Relaxed structures: HfTi2Mo3N6

Biaxial strain was applied to HfTi2Mo3N6 in the (0001) plane. Positive strain is tensile. The atoms and the rest of the lattice relaxed, so that the only stress is the imposed one.

HfTi2Mo3N6 (P3m1), unstable to distortion according to a learned potential, relaxed in r2SCAN (VASP):
{"group": "P3m1", "cell": {"a": 2.91, "c": 16.716}, "sites": [["Hf", "1a", 0, 0, 0.6652], ["Mo", "1a", 0, 0, 0.0068], ["Mo", "1a", 0, 0, 0.4916], ["Mo", "1a", 0, 0, 0.8386], ["N", "1b", "1/3", "2/3", 0.2493], ["N", "1b", "1/3", "2/3", 0.576], ["N", "1b", "1/3", "2/3", 0.9234], ["N", "1c", "2/3", "1/3", 0.0932], ["N", "1c", "2/3", "1/3", 0.4046], ["N", "1c", "2/3", "1/3", 0.7535], ["Ti", "1a", 0, 0, 0.1698], ["Ti", "1a", 0, 0, 0.3281]]}

HfTi2Mo3N6 (P3m1), unstable to distortion according to a learned potential, relaxed in PBEsol (VASP):
{"group": "P3m1", "cell": {"a": 2.879, "c": 16.704}, "sites": [["Hf", "1a", 0, 0, 0.6653], ["Mo", "1a", 0, 0, 0.0065], ["Mo", "1a", 0, 0, 0.4916], ["Mo", "1a", 0, 0, 0.8388], ["N", "1b", "1/3", "2/3", 0.2491], ["N", "1b", "1/3", "2/3", 0.5751], ["N", "1b", "1/3", "2/3", 0.9231], ["N", "1c", "2/3", "1/3", 0.0911], ["N", "1c", "2/3", "1/3", 0.4064], ["N", "1c", "2/3", "1/3", 0.7552], ["Ti", "1a", 0, 0, 0.1696], ["Ti", "1a", 0, 0, 0.3281]]}

HfTi2Mo3N6 (P3m1), -1.6% biaxial strain in the (0001) plane, relaxed in r2SCAN (VASP):
{"group": "P3m1", "cell": {"a": 2.863, "c": 16.876}, "sites": [["Hf", "1a", 0, 0, 0.6652], ["Mo", "1a", 0, 0, 0.0067], ["Mo", "1a", 0, 0, 0.4918], ["Mo", "1a", 0, 0, 0.8383], ["N", "1b", "1/3", "2/3", 0.2494], ["N", "1b", "1/3", "2/3", 0.5756], ["N", "1b", "1/3", "2/3", 0.9232], ["N", "1c", "2/3", "1/3", 0.0929], ["N", "1c", "2/3", "1/3", 0.405], ["N", "1c", "2/3", "1/3", 0.754], ["Ti", "1a", 0, 0, 0.1697], ["Ti", "1a", 0, 0, 0.3283]]}

HfTi2Mo3N6 (P3m1), -1.6% biaxial strain in the (0001) plane, relaxed in PBEsol (VASP):
{"group": "P3m1", "cell": {"a": 2.833, "c": 16.852}, "sites": [["Hf", "1a", 0, 0, 0.6653], ["Mo", "1a", 0, 0, 0.0065], ["Mo", "1a", 0, 0, 0.4918], ["Mo", "1a", 0, 0, 0.8385], ["N", "1b", "1/3", "2/3", 0.2491], ["N", "1b", "1/3", "2/3", 0.5748], ["N", "1b", "1/3", "2/3", 0.9229], ["N", "1c", "2/3", "1/3", 0.091], ["N", "1c", "2/3", "1/3", 0.4066], ["N", "1c", "2/3", "1/3", 0.7555], ["Ti", "1a", 0, 0, 0.1696], ["Ti", "1a", 0, 0, 0.3283]]}

HfTi2Mo3N6 (P3m1), -0.8% biaxial strain in the (0001) plane, relaxed in r2SCAN (VASP):
{"group": "P3m1", "cell": {"a": 2.886, "c": 16.798}, "sites": [["Hf", "1a", 0, 0, 0.6652], ["Mo", "1a", 0, 0, 0.0067], ["Mo", "1a", 0, 0, 0.4917], ["Mo", "1a", 0, 0, 0.8385], ["N", "1b", "1/3", "2/3", 0.2493], ["N", "1b", "1/3", "2/3", 0.5758], ["N", "1b", "1/3", "2/3", 0.9233], ["N", "1c", "2/3", "1/3", 0.093], ["N", "1c", "2/3", "1/3", 0.4048], ["N", "1c", "2/3", "1/3", 0.7538], ["Ti", "1a", 0, 0, 0.1697], ["Ti", "1a", 0, 0, 0.3282]]}

HfTi2Mo3N6 (P3m1), -0.8% biaxial strain in the (0001) plane, relaxed in PBEsol (VASP):
{"group": "P3m1", "cell": {"a": 2.856, "c": 16.778}, "sites": [["Hf", "1a", 0, 0, 0.6653], ["Mo", "1a", 0, 0, 0.0065], ["Mo", "1a", 0, 0, 0.4917], ["Mo", "1a", 0, 0, 0.8387], ["N", "1b", "1/3", "2/3", 0.2491], ["N", "1b", "1/3", "2/3", 0.575], ["N", "1b", "1/3", "2/3", 0.923], ["N", "1c", "2/3", "1/3", 0.091], ["N", "1c", "2/3", "1/3", 0.4065], ["N", "1c", "2/3", "1/3", 0.7553], ["Ti", "1a", 0, 0, 0.1696], ["Ti", "1a", 0, 0, 0.3282]]}

HfTi2Mo3N6 (P3m1), +0.8% biaxial strain in the (0001) plane, relaxed in r2SCAN (VASP):
{"group": "P3m1", "cell": {"a": 2.933, "c": 16.634}, "sites": [["Hf", "1a", 0, 0, 0.6652], ["Mo", "1a", 0, 0, 0.0068], ["Mo", "1a", 0, 0, 0.4914], ["Mo", "1a", 0, 0, 0.8388], ["N", "1b", "1/3", "2/3", 0.2493], ["N", "1b", "1/3", "2/3", 0.5762], ["N", "1b", "1/3", "2/3", 0.9235], ["N", "1c", "2/3", "1/3", 0.0933], ["N", "1c", "2/3", "1/3", 0.4043], ["N", "1c", "2/3", "1/3", 0.7532], ["Ti", "1a", 0, 0, 0.1699], ["Ti", "1a", 0, 0, 0.328]]}

HfTi2Mo3N6 (P3m1), +0.8% biaxial strain in the (0001) plane, relaxed in PBEsol (VASP):
{"group": "P3m1", "cell": {"a": 2.902, "c": 16.629}, "sites": [["Hf", "1a", 0, 0, 0.6653], ["Mo", "1a", 0, 0, 0.0065], ["Mo", "1a", 0, 0, 0.4915], ["Mo", "1a", 0, 0, 0.839], ["N", "1b", "1/3", "2/3", 0.2491], ["N", "1b", "1/3", "2/3", 0.5752], ["N", "1b", "1/3", "2/3", 0.9232], ["N", "1c", "2/3", "1/3", 0.0912], ["N", "1c", "2/3", "1/3", 0.4062], ["N", "1c", "2/3", "1/3", 0.755], ["Ti", "1a", 0, 0, 0.1696], ["Ti", "1a", 0, 0, 0.328]]}

HfTi2Mo3N6 (P3m1), +1.6% biaxial strain in the (0001) plane, relaxed in r2SCAN (VASP):
{"group": "P3m1", "cell": {"a": 2.956, "c": 16.546}, "sites": [["Hf", "1a", 0, 0, 0.6652], ["Mo", "1a", 0, 0, 0.0069], ["Mo", "1a", 0, 0, 0.4912], ["Mo", "1a", 0, 0, 0.8391], ["N", "1b", "1/3", "2/3", 0.2493], ["N", "1b", "1/3", "2/3", 0.5765], ["N", "1b", "1/3", "2/3", 0.9236], ["N", "1c", "2/3", "1/3", 0.0936], ["N", "1c", "2/3", "1/3", 0.4041], ["N", "1c", "2/3", "1/3", 0.7528], ["Ti", "1a", 0, 0, 0.1699], ["Ti", "1a", 0, 0, 0.3279]]}

HfTi2Mo3N6 (P3m1), +1.6% biaxial strain in the (0001) plane, relaxed in PBEsol (VASP):
{"group": "P3m1", "cell": {"a": 2.925, "c": 16.553}, "sites": [["Hf", "1a", 0, 0, 0.6653], ["Mo", "1a", 0, 0, 0.0066], ["Mo", "1a", 0, 0, 0.4914], ["Mo", "1a", 0, 0, 0.8391], ["N", "1b", "1/3", "2/3", 0.2491], ["N", "1b", "1/3", "2/3", 0.5754], ["N", "1b", "1/3", "2/3", 0.9232], ["N", "1c", "2/3", "1/3", 0.0914], ["N", "1c", "2/3", "1/3", 0.4061], ["N", "1c", "2/3", "1/3", 0.7548], ["Ti", "1a", 0, 0, 0.1697], ["Ti", "1a", 0, 0, 0.328]]}

HfTi2Mo3N6 (P3m1), +1.6% biaxial strain in the (0001) plane, other dimensions held, relaxed in r2SCAN (VASP):
{"group": "P3m1", "cell": {"a": 2.956, "c": 16.716}, "sites": [["Hf", "1a", 0, 0, 0.6652], ["Mo", "1a", 0, 0, 0.0067], ["Mo", "1a", 0, 0, 0.4915], ["Mo", "1a", 0, 0, 0.8389], ["N", "1b", "1/3", "2/3", 0.2493], ["N", "1b", "1/3", "2/3", 0.5765], ["N", "1b", "1/3", "2/3", 0.9235], ["N", "1c", "2/3", "1/3", 0.0933], ["N", "1c", "2/3", "1/3", 0.4044], ["N", "1c", "2/3", "1/3", 0.7529], ["Ti", "1a", 0, 0, 0.1697], ["Ti", "1a", 0, 0, 0.3281]]}

HfTi2Mo3N6 (P3m1), +1.6% biaxial strain in the (0001) plane, other dimensions held, relaxed in PBEsol (VASP):
{"group": "P3m1", "cell": {"a": 2.925, "c": 16.704}, "sites": [["Hf", "1a", 0, 0, 0.6654], ["Mo", "1a", 0, 0, 0.0064], ["Mo", "1a", 0, 0, 0.4916], ["Mo", "1a", 0, 0, 0.839], ["N", "1b", "1/3", "2/3", 0.2491], ["N", "1b", "1/3", "2/3", 0.5753], ["N", "1b", "1/3", "2/3", 0.9231], ["N", "1c", "2/3", "1/3", 0.0911], ["N", "1c", "2/3", "1/3", 0.4063], ["N", "1c", "2/3", "1/3", 0.755], ["Ti", "1a", 0, 0, 0.1695], ["Ti", "1a", 0, 0, 0.3281]]}
